Relaxed structures: Zr10CrW

Biaxial strain was applied to Zr10CrW in the (001) plane. Positive strain is tensile. Indices refer to the conventional cell of the ordered crystal (P-1). The atoms and the rest of the lattice relaxed, so that the only stress is the imposed one.

Zr10CrW (P-1), -1.6% biaxial strain in the (001) plane, relaxed in r2SCAN (doubtful: the result may have an error that comes from the set-up or the analysis):
{"group": "P-1", "cell": {"a": 5.696, "b": 6.677, "c": 7.762, "alpha": 102.46, "beta": 107.21, "gamma": 107.0}, "sites": [["Cr", "1f", 0.5, 0, 0.5], ["W", "1h", 0.5, 0.5, 0.5], ["Zr", "2i", 0.0038, 0.2542, 0.0054], ["Zr", "2i", 0.0705, 0.6151, 0.3617], ["Zr", "2i", 0.0742, 0.1004, 0.3577], ["Zr", "2i", 0.4742, 0.8233, 0.8076], ["Zr", "2i", 0.4749, 0.3156, 0.8047]]}

Zr10CrW (P-1), -1.6% biaxial strain in the (001) plane, relaxed in PBEsol (doubtful: the result may have an error that comes from the set-up or the analysis):
{"group": "P-1", "cell": {"a": 5.618, "b": 6.579, "c": 7.669, "alpha": 102.42, "beta": 107.84, "gamma": 106.95}, "sites": [["Cr", "1f", 0.5, 0, 0.5], ["W", "1h", 0.5, 0.5, 0.5], ["Zr", "2i", 0.0045, 0.2535, 0.0045], ["Zr", "2i", 0.0603, 0.6109, 0.3574], ["Zr", "2i", 0.0657, 0.0978, 0.3552], ["Zr", "2i", 0.4755, 0.8243, 0.8074], ["Zr", "2i", 0.4778, 0.3171, 0.8071]]}

Zr10CrW (P-1), -0.8% biaxial strain in the (001) plane, relaxed in r2SCAN (doubtful: the result may have an error that comes from the set-up or the analysis):
{"group": "P-1", "cell": {"a": 5.742, "b": 6.731, "c": 7.726, "alpha": 102.6, "beta": 107.53, "gamma": 107.0}, "sites": [["Cr", "1f", 0.5, 0, 0.5], ["W", "1h", 0.5, 0.5, 0.5], ["Zr", "2i", 0.0032, 0.2544, 0.006], ["Zr", "2i", 0.0705, 0.6156, 0.362], ["Zr", "2i", 0.0743, 0.1002, 0.3579], ["Zr", "2i", 0.4757, 0.8237, 0.8076], ["Zr", "2i", 0.4761, 0.3162, 0.8047]]}

Zr10CrW (P-1), -0.8% biaxial strain in the (001) plane, relaxed in PBEsol (doubtful: the result may have an error that comes from the set-up or the analysis):
{"group": "P-1", "cell": {"a": 5.664, "b": 6.632, "c": 7.63, "alpha": 102.58, "beta": 108.13, "gamma": 106.95}, "sites": [["Cr", "1f", 0.5, 0, 0.5], ["W", "1h", 0.5, 0.5, 0.5], ["Zr", "2i", 0.004, 0.2539, 0.0048], ["Zr", "2i", 0.0604, 0.6113, 0.3578], ["Zr", "2i", 0.0657, 0.0977, 0.3552], ["Zr", "2i", 0.4771, 0.8247, 0.8076], ["Zr", "2i", 0.4789, 0.3173, 0.8069]]}

Zr10CrW (P-1), +0.8% biaxial strain in the (001) plane, relaxed in r2SCAN (doubtful: the result may have an error that comes from the set-up or the analysis):
{"group": "P-1", "cell": {"a": 5.835, "b": 6.84, "c": 7.659, "alpha": 102.91, "beta": 108.15, "gamma": 107.0}, "sites": [["Cr", "1f", 0.5, 0, 0.5], ["W", "1h", 0.5, 0.5, 0.5], ["Zr", "2i", 0.0027, 0.2561, 0.0082], ["Zr", "2i", 0.0701, 0.617, 0.363], ["Zr", "2i", 0.0741, 0.099, 0.3576], ["Zr", "2i", 0.4787, 0.3163, 0.8043], ["Zr", "2i", 0.4793, 0.8246, 0.8081]]}

Zr10CrW (P-1), +0.8% biaxial strain in the (001) plane, relaxed in PBEsol (doubtful: the result may have an error that comes from the set-up or the analysis):
{"group": "P-1", "cell": {"a": 5.755, "b": 6.739, "c": 7.555, "alpha": 102.93, "beta": 108.69, "gamma": 106.95}, "sites": [["Cr", "1f", 0.5, 0, 0.5], ["W", "1h", 0.5, 0.5, 0.5], ["Zr", "2i", 0.0048, 0.2549, 0.0057], ["Zr", "2i", 0.0601, 0.6117, 0.3582], ["Zr", "2i", 0.0658, 0.0975, 0.3552], ["Zr", "2i", 0.4802, 0.8259, 0.8077], ["Zr", "2i", 0.4815, 0.3177, 0.807]]}

Zr10CrW (P-1), +1.6% biaxial strain in the (001) plane, relaxed in r2SCAN (doubtful: the result may have an error that comes from the set-up or the analysis):
{"group": "P-1", "cell": {"a": 5.881, "b": 6.894, "c": 7.624, "alpha": 103.05, "beta": 108.48, "gamma": 107.0}, "sites": [["Cr", "1f", 0.5, 0, 0.5], ["W", "1h", 0.5, 0.5, 0.5], ["Zr", "2i", 0.0024, 0.2578, 0.0101], ["Zr", "2i", 0.0695, 0.6182, 0.3638], ["Zr", "2i", 0.0737, 0.0977, 0.357], ["Zr", "2i", 0.4803, 0.3163, 0.8037], ["Zr", "2i", 0.4814, 0.8253, 0.8087]]}

Zr10CrW (P-1), +1.6% biaxial strain in the (001) plane, relaxed in PBEsol (doubtful: the result may have an error that comes from the set-up or the analysis):
{"group": "P-1", "cell": {"a": 5.801, "b": 6.793, "c": 7.519, "alpha": 103.12, "beta": 109.0, "gamma": 106.95}, "sites": [["Cr", "1f", 0.5, 0, 0.5], ["W", "1h", 0.5, 0.5, 0.5], ["Zr", "2i", 0.0052, 0.2557, 0.0064], ["Zr", "2i", 0.0596, 0.612, 0.3585], ["Zr", "2i", 0.0656, 0.097, 0.355], ["Zr", "2i", 0.482, 0.8265, 0.8079], ["Zr", "2i", 0.483, 0.3176, 0.8069]]}

Zr10CrW (P-1), +1.6% biaxial strain in the (001) plane, other dimensions held, relaxed in r2SCAN (doubtful: the result may have an error that comes from the set-up or the analysis):
{"group": "P-1", "cell": {"a": 5.881, "b": 6.894, "c": 7.717, "alpha": 102.92, "beta": 108.06, "gamma": 107.0}, "sites": [["Cr", "1f", 0.5, 0, 0.5], ["W", "1h", 0.5, 0.5, 0.5], ["Zr", "2i", 0.0017, 0.2558, 0.0084], ["Zr", "2i", 0.0723, 0.6178, 0.3638], ["Zr", "2i", 0.0761, 0.0997, 0.3585], ["Zr", "2i", 0.4787, 0.316, 0.8026], ["Zr", "2i", 0.4793, 0.8242, 0.8068]]}

Zr10CrW (P-1), +1.6% biaxial strain in the (001) plane, other dimensions held, relaxed in PBEsol (doubtful: the result may have an error that comes from the set-up or the analysis):
{"group": "P-1", "cell": {"a": 5.801, "b": 6.793, "c": 7.617, "alpha": 102.91, "beta": 108.65, "gamma": 106.95}, "sites": [["Cr", "1f", 0.5, 0, 0.5], ["W", "1h", 0.5, 0.5, 0.5], ["Zr", "2i", 0.0044, 0.2549, 0.0058], ["Zr", "2i", 0.0629, 0.6127, 0.3593], ["Zr", "2i", 0.0682, 0.0983, 0.3562], ["Zr", "2i", 0.4803, 0.8253, 0.8066], ["Zr", "2i", 0.4812, 0.3175, 0.8056]]}
